Relaxed structures: Ni2GeO4

In Ni2GeO4, one Ge atom in 4 was replaced by B or Pb. All runs used one cell of 28 atoms, in which the atoms and the lattice relaxed.

B substituting for Ge in Ni2GeO4 (Fd-3m), 1 in 4, spin-polarized, relaxed in r2SCAN (our DFT code):
{"group": "P-4m2", "cell": {"a": 5.709, "c": 8.101}, "sites": [["B", "1a", 0, 0, 0], ["Ge", "1c", 0.5, 0.5, 0.5], ["Ge", "2g", 0, 0.5, 0.7519], ["Ni", "4j", 0, 0.2447, 0.3654], ["Ni", "4k", 0.2358, 0.5, 0.1185], ["O", "4j", 0, 0.2202, 0.1091], ["O", "4j", 0, 0.2517, 0.6207], ["O", "4k", 0.2476, 0.5, 0.3709], ["O", "4k", 0.2573, 0.5, 0.8738]]}

B substituting for Ge in Ni2GeO4 (Fd-3m), 1 in 4, spin-polarized, relaxed in PBEsol (our DFT code):
{"group": "P-4m2", "cell": {"a": 5.688, "c": 8.091}, "sites": [["B", "1a", 0, 0, 0], ["Ge", "1c", 0.5, 0.5, 0.5], ["Ge", "2g", 0, 0.5, 0.7523], ["Ni", "4j", 0, 0.2444, 0.3646], ["Ni", "4k", 0.2351, 0.5, 0.1184], ["O", "4j", 0, 0.22, 0.1095], ["O", "4j", 0, 0.2488, 0.6192], ["O", "4k", 0.2442, 0.5, 0.3695], ["O", "4k", 0.2599, 0.5, 0.8751]]}

B substituting for Ge in Ni2GeO4 (Fd-3m), 1 in 4, spin-polarized, relaxed in vdW-DF2 (VASP):
{"group": "P-4m2", "cell": {"a": 5.892, "c": 8.325}, "sites": [["B", "1a", 0, 0, 0], ["Ge", "1c", 0.5, 0.5, 0.5], ["Ge", "2g", 0, 0.5, 0.752], ["Ni", "4j", 0, 0.244, 0.3647], ["Ni", "4k", 0.2399, 0.5, 0.1183], ["O", "4j", 0, 0.2178, 0.1084], ["O", "4j", 0, 0.2493, 0.62], ["O", "4k", 0.2451, 0.5, 0.3694], ["O", "4k", 0.2581, 0.5, 0.875]]}

Pb substituting for Ge in Ni2GeO4 (Fd-3m), 1 in 4, spin-polarized, relaxed in r2SCAN (our DFT code):
{"group": "P-4m2", "cell": {"a": 5.89, "c": 8.369}, "sites": [["Ge", "1c", 0.5, 0.5, 0.5], ["Ge", "2g", 0, 0.5, 0.75], ["Ni", "4j", 0, 0.254, 0.3824], ["Ni", "4k", 0.2551, 0.5, 0.1318], ["O", "4j", 0, 0.2497, 0.6281], ["O", "4j", 0, 0.2821, 0.1486], ["O", "4k", 0.2452, 0.5, 0.8775], ["O", "4k", 0.2519, 0.5, 0.3795], ["Pb", "1a", 0, 0, 0]]}

Pb substituting for Ge in Ni2GeO4 (Fd-3m), 1 in 4, spin-polarized, relaxed in PBEsol (our DFT code):
{"group": "P-4m2", "cell": {"a": 5.871, "c": 8.369}, "sites": [["Ge", "1c", 0.5, 0.5, 0.5], ["Ge", "2g", 0, 0.5, 0.7514], ["Ni", "4j", 0, 0.2536, 0.383], ["Ni", "4k", 0.2538, 0.5, 0.1328], ["O", "4j", 0, 0.247, 0.6272], ["O", "4j", 0, 0.2877, 0.1538], ["O", "4k", 0.2487, 0.5, 0.8801], ["O", "4k", 0.249, 0.5, 0.3792], ["Pb", "1a", 0, 0, 0]]}

Pb substituting for Ge in Ni2GeO4 (Fd-3m), 1 in 4, spin-polarized, relaxed in vdW-DF2 (VASP):
{"group": "P-4m2", "cell": {"a": 6.074, "c": 8.703}, "sites": [["Ge", "1c", 0.5, 0.5, 0.5], ["Ge", "2g", 0, 0.5, 0.75], ["Ni", "4j", 0, 0.2548, 0.3827], ["Ni", "4k", 0.2523, 0.5, 0.1354], ["O", "4j", 0, 0.2476, 0.6269], ["O", "4j", 0, 0.2906, 0.1551], ["O", "4k", 0.25, 0.5, 0.8775], ["O", "4k", 0.2505, 0.5, 0.3807], ["Pb", "1a", 0, 0, 0]]}

Pb substituting for Ge in Ni2GeO4 (Fd-3m), 1 in 4, spin-polarized, relaxed in HSE06 (our DFT code):
{"group": "P-4m2", "cell": {"a": 5.894, "c": 8.369}, "sites": [["Ge", "1c", 0.5, 0.5, 0.5], ["Ge", "2g", 0, 0.5, 0.7493], ["Ni", "4j", 0, 0.2542, 0.3819], ["Ni", "4k", 0.2554, 0.5, 0.1315], ["O", "4j", 0, 0.2506, 0.6282], ["O", "4j", 0, 0.2781, 0.1452], ["O", "4k", 0.2443, 0.5, 0.8763], ["O", "4k", 0.2528, 0.5, 0.3795], ["Pb", "1a", 0, 0, 0]]}
